Relaxed structures: Ba2OHI

The H and O atoms of Ba2OHI were arranged in different patterns on the sites that they share. All patterns used one cell of 20 atoms with 8 of these sites, and the atoms and the lattice relaxed.

Ba2OHI (C2/m), relaxed in r2SCAN (VASP):
{"group": "C2/m", "cell": {"a": 14.259, "b": 4.359, "c": 10.686, "beta": 119.97}, "sites": [["Ba", "4i", 0.0394, 0, 0.3044], ["Ba", "4i", 0.1501, 0.5, 0.0592], ["H", "4i", 0.1515, 0, 0.9304], ["I", "4i", 0.17, 0.5, 0.637], ["O", "4i", 0.0335, 0.5, 0.1765]]}

Ba2OHI (started in C2/m), relaxed in PBEsol (GPAW) (doubtful: it relaxed to a cell whose proportions differ from the given one's by over 8%):
{"group": "P-1", "cell": {"a": 4.317, "b": 7.38, "c": 9.541, "alpha": 76.1, "beta": 76.92, "gamma": 73.0}, "sites": [["Ba", "2i", 0.0412, 0.2264, 0.6912], ["Ba", "2i", 0.3494, 0.243, 0.0583], ["H", "2i", 0.1502, 0.6272, 0.0724], ["I", "2i", 0.3318, 0.6961, 0.6401], ["O", "2i", 0.465, 0.8913, 0.1787]]}

Ba2OHI (P-1), P-1 order with 57% unlike pairs, relaxed in PBEsol (GPAW) (doubtful: it relaxed to a cell whose proportions differ from the given one's by over 8%):
{"group": "P-1", "cell": {"a": 7.288, "b": 8.898, "c": 9.568, "alpha": 103.29, "beta": 94.51, "gamma": 108.1}, "sites": [["Ba", "2i", 0.2307, 0.6205, 0.3171], ["Ba", "2i", 0.2352, 0.1491, 0.2995], ["Ba", "2i", 0.2526, 0.2929, 0.9529], ["Ba", "2i", 0.2708, 0.8101, 0.9327], ["H", "2i", 0.1107, 0.8147, 0.1887], ["H", "2i", 0.37, 0.6123, 0.0759], ["I", "2i", 0.2855, 0.9867, 0.6281], ["I", "2i", 0.3012, 0.4781, 0.6384], ["O", "2i", 0.1056, 0.3334, 0.1873], ["O", "2i", 0.3525, 0.1043, 0.0675]]}

Ba2OHI (P1), relaxed in r2SCAN (VASP):
20
Lattice="-7.0419 2.2149 0.006 -0.0004 8.8581 0.0001 -1.6423 -2.2146 -9.452" pbc="T T T"
O -4.211 2.215 -8.751
O -4.211 6.644 -8.751
Ba -6.721 2.214 -8.745
Ba -6.721 6.643 -8.745
O -2.002 0 -7.794
O -2.002 4.429 -7.794
Ba -2.781 2.215 -6.74
Ba -2.782 6.644 -6.74
I -6.063 4.429 -5.851
I -6.063 8.858 -5.851
I -2.702 0 -3.372
I -2.702 4.429 -3.372
Ba -5.754 2.215 -3.049
Ba -5.754 6.644 -3.049
H -6.488 4.429 -1.874
H -6.489 8.858 -1.874
H -4.802 2.214 -0.696
H -4.802 6.643 -0.696
Ba -1.897 2.215 -0.356
Ba -1.897 6.644 -0.356

Ba2OHI (P1), relaxed in PBEsol (GPAW) (doubtful: it relaxed to a cell whose proportions differ from the given one's by over 8%):
20
Lattice="-7.0242 2.186 0.0171 -0.0002 8.7432 0.0002 -1.6232 -2.186 -9.3169" pbc="T T T"
Ba -6.69 2.185 -8.634
O -4.186 2.186 -8.615
Ba -6.69 6.557 -8.634
O -4.186 6.557 -8.615
O -1.977 0 -7.66
O -1.977 4.371 -7.66
Ba -2.762 2.186 -6.602
Ba -2.762 6.557 -6.602
I -6.049 4.372 -5.767
I -6.049 8.743 -5.767
I -2.769 0 -3.309
I -2.769 4.372 -3.309
Ba -5.713 2.186 -3.026
Ba -5.714 6.558 -3.026
H -6.464 4.372 -1.828
H -6.464 8.743 -1.828
H -4.751 2.186 -0.694
H -4.751 6.557 -0.694
Ba -1.877 2.186 -0.364
Ba -1.877 6.558 -0.363

Ba2OHI (P-1), P-1 order with 43% unlike pairs, relaxed in r2SCAN (VASP):
{"group": "P-1", "cell": {"a": 7.403, "b": 9.017, "c": 9.711, "alpha": 103.27, "beta": 94.93, "gamma": 108.07}, "sites": [["Ba", "2i", 0.2305, 0.9061, 0.3122], ["Ba", "2i", 0.2398, 0.3646, 0.2926], ["Ba", "2i", 0.2468, 0.0555, 0.9431], ["Ba", "2i", 0.2813, 0.5476, 0.9403], ["H", "2i", 0.1058, 0.583, 0.1857], ["H", "2i", 0.3651, 0.8587, 0.0743], ["I", "2i", 0.2893, 0.2322, 0.6317], ["I", "2i", 0.2922, 0.734, 0.6332], ["O", "2i", 0.1106, 0.0633, 0.1836], ["O", "2i", 0.3573, 0.3584, 0.0646]]}

Ba2OHI (P-1), P-1 order with 43% unlike pairs, relaxed in PBEsol (GPAW) (doubtful: it relaxed to a cell whose proportions differ from the given one's by over 8%):
{"group": "P-1", "cell": {"a": 7.313, "b": 8.905, "c": 9.598, "alpha": 103.47, "beta": 94.52, "gamma": 107.83}, "sites": [["Ba", "2i", 0.2304, 0.9046, 0.3162], ["Ba", "2i", 0.2396, 0.3661, 0.2972], ["Ba", "2i", 0.248, 0.0541, 0.9435], ["Ba", "2i", 0.279, 0.548, 0.9407], ["H", "2i", 0.1068, 0.5828, 0.1886], ["H", "2i", 0.3657, 0.859, 0.0775], ["I", "2i", 0.291, 0.2327, 0.633], ["I", "2i", 0.2969, 0.7341, 0.6335], ["O", "2i", 0.1085, 0.0633, 0.1849], ["O", "2i", 0.359, 0.3587, 0.0658]]}
